Relaxed structures: Y2Pt3AgGe4

One point defect at a time was put into Y2Pt3AgGe4: Pt-on-Y antisite; Pt vacancy (4-fold site); Y-on-Pt antisite (5-fold site). The perfect cell has 30 atoms. Its lattice was held, and the atoms relaxed.

Y2Pt3AgGe4 (P-4m2), relaxed in r2SCAN:
{"group": "P-4m2", "cell": {"a": 4.271, "c": 10.257}, "sites": [["Ag", "1b", 0.5, 0.5, 0], ["Ge", "1c", 0.5, 0.5, 0.5], ["Ge", "1d", 0, 0, 0.5], ["Ge", "2g", 0, 0.5, 0.1399], ["Pt", "1a", 0, 0, 0], ["Pt", "2g", 0, 0.5, 0.3761], ["Y", "2g", 0, 0.5, 0.7493]]}

Y2Pt3AgGe4 (P-4m2), relaxed in PBEsol:
{"group": "P-4m2", "cell": {"a": 4.238, "c": 10.241}, "sites": [["Ag", "1b", 0.5, 0.5, 0], ["Ge", "1c", 0.5, 0.5, 0.5], ["Ge", "1d", 0, 0, 0.5], ["Ge", "2g", 0, 0.5, 0.139], ["Pt", "1a", 0, 0, 0], ["Pt", "2g", 0, 0.5, 0.3738], ["Y", "2g", 0, 0.5, 0.7503]]}

A neutral Pt-on-Y antisite in Y2Pt3AgGe4 (P-4m2), 30-atom cell, relaxed in r2SCAN:
30
Lattice="4.2715 4.2715 0 -8.543 4.2715 0 0 0 10.2574" pbc="T T T"
Pt -4.275 4.258 0.01
Ag -2.169 6.455 0.041
Pt -0.01 0.049 0.071
Pt -0.01 4.202 0.102
Ag -6.362 6.38 0.05
Ge -2.194 4.313 1.42
Ge 2.118 4.257 1.436
Ge -6.391 4.272 1.492
Pt -1.133 2.172 2.171
Y 0.032 6.373 2.579
Y -4.222 6.408 2.656
Pt -6.296 4.218 3.91
Pt -2.08 4.227 3.873
Pt 2.296 4.366 3.859
Ge 0.113 4.235 5.049
Ge -6.348 6.448 5.024
Ge -2.024 2.154 5.228
Ge -8.421 4.302 5.161
Ge -4.195 4.259 5.194
Ge -2.102 6.346 5.154
Pt 0.131 2.171 6.438
Pt 0.046 6.347 6.408
Pt -4.246 6.422 6.423
Y 2.187 4.244 7.631
Y -6.351 4.278 7.676
Y -2.121 4.289 7.675
Ge 0.085 2.131 8.843
Ge -4.257 6.442 8.85
Ge -0.111 6.354 8.833
Ag -2.194 2.12 9.943

A neutral Pt-on-Y antisite in Y2Pt3AgGe4 (P-4m2), 30-atom cell, relaxed in PBEsol:
30
Lattice="4.2377 4.2377 0 -8.4753 4.2377 0 0 0 10.2414" pbc="T T T"
Ag -6.311 6.337 0.036
Pt -0.019 0.065 0.095
Pt -0.022 4.163 0.101
Ag -2.17 6.414 0.063
Ge 2.08 4.208 1.441
Ge -2.193 4.267 1.393
Ge -6.352 4.261 1.491
Pt -1.045 2.147 2.128
Y 0.037 6.326 2.57
Y -4.182 6.354 2.654
Pt -2.056 4.157 3.818
Pt 2.303 4.359 3.835
Pt -6.234 4.187 3.892
Ge 0.119 4.203 5.023
Ge -6.283 6.409 5.015
Ge -2.08 6.274 5.122
Ge -2.013 2.14 5.247
Ge -4.146 4.217 5.188
Ge -8.341 4.273 5.168
Pt 0.03 6.287 6.421
Pt -4.199 6.367 6.431
Pt 0.141 2.168 6.452
Y 2.175 4.216 7.618
Y -6.3 4.248 7.668
Y -2.117 4.249 7.681
Ge 0.065 2.115 8.842
Ge -0.141 6.296 8.828
Ge -4.225 6.407 8.841
Ag -2.21 2.083 9.941
Pt -4.26 4.228 10.23

A neutral Pt vacancy (4-fold site) in Y2Pt3AgGe4 (P-4m2), 30-atom cell, relaxed in r2SCAN:
{"group": "C222", "cell": {"a": 6.041, "b": 18.122, "c": 10.257}, "sites": [["Ag", "2b", 0, 0.5, 0], ["Ag", "4g", 0, 0.1596, 0], ["Ge", "2c", 0, 0.5, 0.5], ["Ge", "2d", 0, 0, 0.5], ["Ge", "4h", 0, 0.1687, 0.5], ["Ge", "4h", 0, 0.3317, 0.5], ["Ge", "4k", 0.25, 0.25, 0.1345], ["Ge", "8l", 0.242, 0.4158, 0.858], ["Pt", "4g", 0, 0.3322, 0], ["Pt", "4k", 0.25, 0.25, 0.3711], ["Pt", "8l", 0.2494, 0.0839, 0.6214], ["Y", "4k", 0.25, 0.25, 0.7561], ["Y", "8l", 0.2475, 0.4159, 0.2532]]}

A neutral Pt vacancy (4-fold site) in Y2Pt3AgGe4 (P-4m2), 30-atom cell, relaxed in PBEsol:
{"group": "C222", "cell": {"a": 5.993, "b": 17.979, "c": 10.241}, "sites": [["Ag", "2b", 0, 0.5, 0], ["Ag", "4g", 0, 0.1621, 0], ["Ge", "2c", 0, 0.5, 0.5], ["Ge", "2d", 0, 0, 0.5], ["Ge", "4h", 0, 0.168, 0.5], ["Ge", "4h", 0, 0.3323, 0.5], ["Ge", "4k", 0.25, 0.25, 0.1347], ["Ge", "8l", 0.2491, 0.4175, 0.861], ["Pt", "4g", 0, 0.3334, 0], ["Pt", "4k", 0.25, 0.25, 0.3701], ["Pt", "8l", 0.2498, 0.0836, 0.6249], ["Y", "4k", 0.25, 0.25, 0.7557], ["Y", "8l", 0.2462, 0.4157, 0.252]]}

A neutral Y-on-Pt antisite (5-fold site) in Y2Pt3AgGe4 (P-4m2), 30-atom cell, relaxed in r2SCAN:
30
Lattice="4.2715 4.2715 0 -8.543 4.2715 0 0 0 10.2574" pbc="T T T"
Pt -0.016 0.037 0.023
Ag 2.064 2.121 0.003
Ag -2.064 2.151 0.003
Pt 0.016 4.235 0.023
Pt -4.271 4.271 0.092
Ag -2.136 6.407 0.099
Ge 2.136 4.271 1.376
Ge -6.424 4.29 1.466
Ge -2.119 4.253 1.466
Y 0 2.136 2.417
Y -4.321 2.192 2.449
Y -4.222 6.351 2.449
Pt 2.136 4.271 3.742
Pt -6.349 4.23 3.874
Pt -2.194 4.313 3.874
Ge -0.017 4.613 4.945
Ge -4.255 8.202 4.945
Ge -2.481 2.143 4.97
Ge -6.062 6.4 4.97
Ge -4.271 4.271 5.237
Ge -2.136 6.407 5.217
Y 0 2.136 5.986
Pt -4.318 2.162 6.624
Pt -4.225 6.381 6.624
Y 2.136 4.271 7.816
Y -6.317 4.184 7.864
Y -2.226 4.359 7.864
Ge 0 2.136 8.697
Ge -4.279 2.139 8.987
Ge -4.264 6.404 8.987

A neutral Y-on-Pt antisite (5-fold site) in Y2Pt3AgGe4 (P-4m2), 30-atom cell, relaxed in PBEsol:
30
Lattice="4.2377 4.2377 0 -8.4753 4.2377 0 0 0 10.2414" pbc="T T T"
Pt -0.008 0.037 0.017
Ag -2.058 2.141 0.01
Ag 2.058 2.097 0.01
Pt 0.008 4.2 0.017
Pt -4.238 4.238 0.089
Ag -2.119 6.356 0.092
Ge 2.119 4.238 1.348
Ge -2.099 4.221 1.458
Ge -6.376 4.254 1.458
Y 0 2.119 2.457
Y -4.289 2.176 2.455
Y -4.186 6.299 2.455
Pt 2.119 4.238 3.699
Pt -6.287 4.18 3.85
Pt -2.189 4.295 3.85
Ge -2.431 2.126 4.936
Ge -0.015 4.548 4.918
Ge -6.044 6.349 4.936
Ge -4.223 8.165 4.918
Ge -4.238 4.238 5.247
Ge -2.119 6.356 5.234
Y 0 2.119 6.044
Pt -4.231 6.363 6.616
Pt -0.006 6.35 6.616
Y -6.264 4.146 7.837
Y 2.119 4.238 7.821
Y -2.212 4.329 7.837
Ge 0 2.119 8.722
Ge -4.245 2.123 8.974
Ge -4.23 6.353 8.974
